Triclinic Ir4Sb3AsTe4 from first principles

This crystal was modelled from IrAsTe (Pca21) by replacing 75% of the As by Sb in an ordered pattern.

Method
We optimised the atoms and lattice with plane-wave HSE06 in VASP. For comparison we relaxed it with r2SCAN (VASP).

Computing times, on virtual CPUs of a shared AMD EPYC server
Method | k-points | One run
HSE06 (VASP) | 3×3×3 | 21 min on 16 CPUs
r2SCAN (VASP) | 4×4×4 | 2.7 min on 4 CPUs
LAK (VASP) | 4×4×4 | 7.1 min on 2 CPUs
r2SCAN0 (VASP) | 2×2×2 | 6.2 min on 6 CPUs
One run is the wall time to compute the 12-atom cell from scratch, at fixed geometry with those k-points, plus any analysis of its bands, orbitals and charges, which differs between methods. Semilocal runs correct the energies, forces and stresses of HSE06 (VASP) for a coarse k-mesh, and a single run's time leaves them out.

Spin-orbit coupling is left out of the properties listed below, though the crystal holds Ir, Sb and Te. The HSE06 k-mesh is coarse, which can put its gap about 0.05 eV off.

Structure
The crystal is triclinic, P1 (No. 1), with a = 6.344 Å, b = 6.347 Å, c = 6.357 Å, α = 89.5°, β = 89.5°, γ = 89.5°. Its sites are Sb (0.369, 0.132, 0.118), (0.866, 0.872, 0.882), (0.368, 0.628, 0.879); As (0.872, 0.375, 0.124); Te (0.118, 0.122, 0.627), (0.619, 0.877, 0.372), (0.622, 0.375, 0.629), (0.113, 0.617, 0.366); Ir (0.994, 0.011, 0.246), (0.496, 0.998, 0.750), (0.506, 0.496, 0.246), (0.995, 0.498, 0.761).

Properties
Method | Band gap (eV) | Formation energy (eV/atom) | Volume per atom (Å³)
HSE06 | 1.14 | −0.626 | 21.33
r2SCAN | 0.76 | −0.489 | 21.77

In HSE06 the gap is indirect. In Quantum ESPRESSO, PBEsol gives a formation energy of −0.383 eV/atom (while in VASP it gives −0.425 eV/atom). r2SCAN0 typically makes a semiconductor's gap 0.7 eV too wide. The hybrid r2SCAN0 in the program VASP disagrees on the band gap, giving 2.07 eV. PBEsol in the program VASP disagrees on the band gap, giving 0.46 eV.

Stability
At 0 K, the machine-learned potential MACE-MPA-0 finds no imaginary vibration at the zone centre. Its HSE06 energy of mixing from IrAsTe and IrSbTe in the Pca21 structure is +19 meV/atom.